Relaxed structures: Fe3Ge

In Fe3Ge, one Ge atom in 8 was replaced by Mn, Co or Ni. All runs used one cell of 32 atoms, in which the atoms and the lattice relaxed.

Mn substituting for Ge in Fe3Ge (Fm-3m), 1 in 8, spin-polarized, relaxed in r2SCAN:
{"group": "Fm-3m", "cell": {"a": 11.52}, "sites": [["Fe", "8c", 0.25, 0.25, 0.25], ["Fe", "24e", 0, 0, 0.2495], ["Fe", "32f", 0.1245, 0.1245, 0.3755], ["Fe", "32f", 0.1251, 0.1251, 0.1251], ["Ge", "4a", 0, 0, 0], ["Ge", "24d", 0, 0.25, 0.25], ["Mn", "4b", 0, 0, 0.5]]}

Mn substituting for Ge in Fe3Ge (Fm-3m), 1 in 8, spin-polarized, relaxed in PBEsol:
{"group": "Fm-3m", "cell": {"a": 11.259}, "sites": [["Fe", "8c", 0.25, 0.25, 0.25], ["Fe", "24e", 0, 0, 0.2506], ["Fe", "32f", 0.1235, 0.1235, 0.3765], ["Fe", "32f", 0.1252, 0.1252, 0.1252], ["Ge", "4a", 0, 0, 0], ["Ge", "24d", 0, 0.25, 0.25], ["Mn", "4b", 0, 0, 0.5]]}

Mn substituting for Ge in Fe3Ge (Fm-3m), 1 in 8, spin-polarized, relaxed in r2SCAN+rVV10:
{"group": "Fm-3m", "cell": {"a": 11.477}, "sites": [["Fe", "8c", 0.25, 0.25, 0.25], ["Fe", "24e", 0, 0, 0.2497], ["Fe", "32f", 0.1245, 0.1245, 0.3755], ["Fe", "32f", 0.1251, 0.1251, 0.1251], ["Ge", "4a", 0, 0, 0], ["Ge", "24d", 0, 0.25, 0.25], ["Mn", "4b", 0, 0, 0.5]]}

Co substituting for Ge in Fe3Ge (Fm-3m), 1 in 8, spin-polarized, relaxed in r2SCAN:
{"group": "Fm-3m", "cell": {"a": 11.51}, "sites": [["Co", "4b", 0, 0, 0.5], ["Fe", "8c", 0.25, 0.25, 0.25], ["Fe", "24e", 0, 0, 0.2475], ["Fe", "32f", 0.1218, 0.1218, 0.3782], ["Fe", "32f", 0.1256, 0.1256, 0.1256], ["Ge", "4a", 0, 0, 0], ["Ge", "24d", 0, 0.25, 0.25]]}

Co substituting for Ge in Fe3Ge (Fm-3m), 1 in 8, spin-polarized, relaxed in PBEsol:
{"group": "Fm-3m", "cell": {"a": 11.264}, "sites": [["Co", "4b", 0, 0, 0.5], ["Fe", "8c", 0.25, 0.25, 0.25], ["Fe", "24e", 0, 0, 0.2509], ["Fe", "32f", 0.1237, 0.1237, 0.3763], ["Fe", "32f", 0.1254, 0.1254, 0.1254], ["Ge", "4a", 0, 0, 0], ["Ge", "24d", 0, 0.25, 0.25]]}

Co substituting for Ge in Fe3Ge (Fm-3m), 1 in 8, spin-polarized, relaxed in r2SCAN+rVV10:
{"group": "Fm-3m", "cell": {"a": 11.458}, "sites": [["Co", "4b", 0, 0, 0.5], ["Fe", "8c", 0.25, 0.25, 0.25], ["Fe", "24e", 0, 0, 0.2478], ["Fe", "32f", 0.122, 0.122, 0.378], ["Fe", "32f", 0.1255, 0.1255, 0.1255], ["Ge", "4a", 0, 0, 0], ["Ge", "24d", 0, 0.25, 0.25]]}

Ni substituting for Ge in Fe3Ge (Fm-3m), 1 in 8, spin-polarized, relaxed in r2SCAN:
{"group": "Fm-3m", "cell": {"a": 11.511}, "sites": [["Fe", "8c", 0.25, 0.25, 0.25], ["Fe", "24e", 0, 0, 0.2487], ["Fe", "32f", 0.123, 0.123, 0.377], ["Fe", "32f", 0.1255, 0.1255, 0.1255], ["Ge", "4a", 0, 0, 0], ["Ge", "24d", 0, 0.25, 0.25], ["Ni", "4b", 0, 0, 0.5]]}

Ni substituting for Ge in Fe3Ge (Fm-3m), 1 in 8, spin-polarized, relaxed in PBEsol:
{"group": "Fm-3m", "cell": {"a": 11.257}, "sites": [["Fe", "8c", 0.25, 0.25, 0.25], ["Fe", "24e", 0, 0, 0.2534], ["Fe", "32f", 0.1249, 0.1249, 0.3751], ["Fe", "32f", 0.1251, 0.1251, 0.1251], ["Ge", "4a", 0, 0, 0], ["Ge", "24d", 0, 0.25, 0.25], ["Ni", "4b", 0, 0, 0.5]]}

Ni substituting for Ge in Fe3Ge (Fm-3m), 1 in 8, spin-polarized, relaxed in r2SCAN+rVV10:
{"group": "Fm-3m", "cell": {"a": 11.461}, "sites": [["Fe", "8c", 0.25, 0.25, 0.25], ["Fe", "24e", 0, 0, 0.2488], ["Fe", "32f", 0.1231, 0.1231, 0.3769], ["Fe", "32f", 0.1255, 0.1255, 0.1255], ["Ge", "4a", 0, 0, 0], ["Ge", "24d", 0, 0.25, 0.25], ["Ni", "4b", 0, 0, 0.5]]}
